Computed properties of SbTiO3 (R3m)

This crystal was modelled from BiRuO3 (R3m; itself made from BiFeO3 by substitution) by replacing Ru by Ti, then replacing Bi by Sb.

r2SCAN: meta-GGA DFT (VASP), gave the structure
PBEsol: plane-wave DFT (VASP), relaxed for itself
MACE-MPA-0: machine-learned potential, relaxed for itself
LAK: meta-GGA DFT (VASP), at the r2SCAN geometry

Computing times, on virtual CPUs of a shared Intel Xeon server
Method | k-points | One run
r2SCAN (VASP) | 10×10×10 | not given
r2SCAN (GPAW) | 10×10×10 | 9.2 min on 8 CPUs
PBEsol (VASP) | 10×10×10 | not given
LAK (VASP) | 10×10×10 | not given
MACE-MPA-0 | n/a | under 1 s on 1 CPU
One run is the wall time to compute the 5-atom cell from scratch, at fixed geometry with those k-points, plus any analysis of its bands, orbitals and charges, which differs between methods.

The density of states is a broadened average over interpolated bands, and can be 20% or more from the value at the Fermi level itself. Bulk SbTiO3 was computed with parallel spins. At its relaxed geometry under PBEsol, the lower of two antiparallel starts ends about 20 meV per magnetic atom higher, and no other order was tried. That test may not hold for r2SCAN, which finds much larger moments.

Property | r2SCAN | PBEsol | MACE-MPA-0 | LAK
Band gap (eV) | 0.27 | 0.00 | n/a | 0.44
Formation energy (eV/atom) | −2.219 | −2.080 | −2.139 | n/a
Spin moment per atom (μB) | 0.20 | 0.17 | n/a | 0.20
Volume per atom (Å³) | 13.69 | 12.89 | 13.85 | n/a
Bulk modulus (GPa) | n/a | n/a | 95 | n/a
Density of states at E_F (states/eV per atom) | n/a | 0.60 | n/a | n/a

The r2SCAN gap is so narrow that the bands may be crossed or inverted.

At 0 K, MACE-MPA-0 finds no imaginary vibration in a supercell of 40 atoms.

The crystal is trigonal (R3m). Its primitive cell in POSCAR format:
SbTiO3
1.0
2.889 1.6679 2.3676
-2.889 1.6679 2.3676
0 -3.3359 2.3676
O Ti Sb
3 1 1
Direct
0.8922 0.8922 0.4307
0.8922 0.4307 0.8922
0.4307 0.8922 0.8922
0.9597 0.9597 0.9597
0.5524 0.5524 0.5524